PbSnCdSe3 (Imm2)

This crystal was built from PbSnZnSe3 (Imm2; itself made from PbSe by substitution) by replacing Zn by Cd.

Method
The geometry is from r2SCAN (VASP, 450 eV cutoff) under symmetry constraints. Single-point runs followed with G0W0@r2SCAN (VASP). Values from PBEsol (VASP) and the machine-learned potential SevenNet-0 follow a separate relaxation.

Computing times, on virtual CPUs of a shared Intel Xeon server
Method | k-points | One run
r2SCAN (VASP) | 9×9×9 | not given
r2SCAN (GPAW) | 9×9×9 | 8.2 min on 8 CPUs
PBEsol (VASP) | 9×9×9 | not given
r2SCAN-L (VASP) | 9×9×9 | not given
HSE06 (VASP) | 8×8×8 | not given
G0W0@r2SCAN (VASP) | 4×4×4 | not given
evGW0@r2SCAN (VASP) | 3×3×3 | not given
SevenNet-0 | n/a | under 1 s on 1 CPU
One run is the wall time to compute the 6-atom cell from scratch, at fixed geometry with those k-points, plus any analysis of its bands, orbitals and charges, which differs between methods. HSE06 (VASP) takes its exact exchange from every second k-point along each axis.

The G0W0@r2SCAN k-mesh misses a band edge, which was reached by a step of 0.19 eV along the r2SCAN bands. Spin-orbit coupling is left out of the properties listed below, though the crystal holds Pb.

Structure
{"space_group": "Imm2 (No. 44)", "abc_angstrom": [4.194, 6.049, 12.637], "angles": [90, 90, 90], "sites": [["Cd", "2a", 0, 0, 0.33], ["Se", "2b", 0.5, 0, 0.4862], ["Se", "2b", 0.5, 0, 0.1823], ["Se", "2b", 0, 0.5, 0.3404], ["Sn", "2a", 0, 0, 0.9968], ["Pb", "2a", 0, 0, 0.6643]]}

Cd has 6 Se at 2.81 to 3.03 Å; Sn has 6 Se at 2.88 to 3.14 Å; Pb has 6 Se at 3.03 to 3.08 Å.

Properties
Property | Method and value
Band gap (eV) | r2SCAN gives 0.12, G0W0@r2SCAN gives 0.36, PBEsol gives 0.00
Formation energy (eV/atom) | r2SCAN gives −0.565, PBEsol gives −0.471, SevenNet-0 gives −0.505
Volume per atom (Å³) | r2SCAN gives 26.72, PBEsol gives 25.77, SevenNet-0 gives 27.14

The self-consistent evGW0@r2SCAN in the program VASP gives a band gap of 0.38 eV.

Stability
At 0 K, SevenNet-0 finds it unstable, with imaginary vibration at the zone centre (down to 52i cm⁻¹).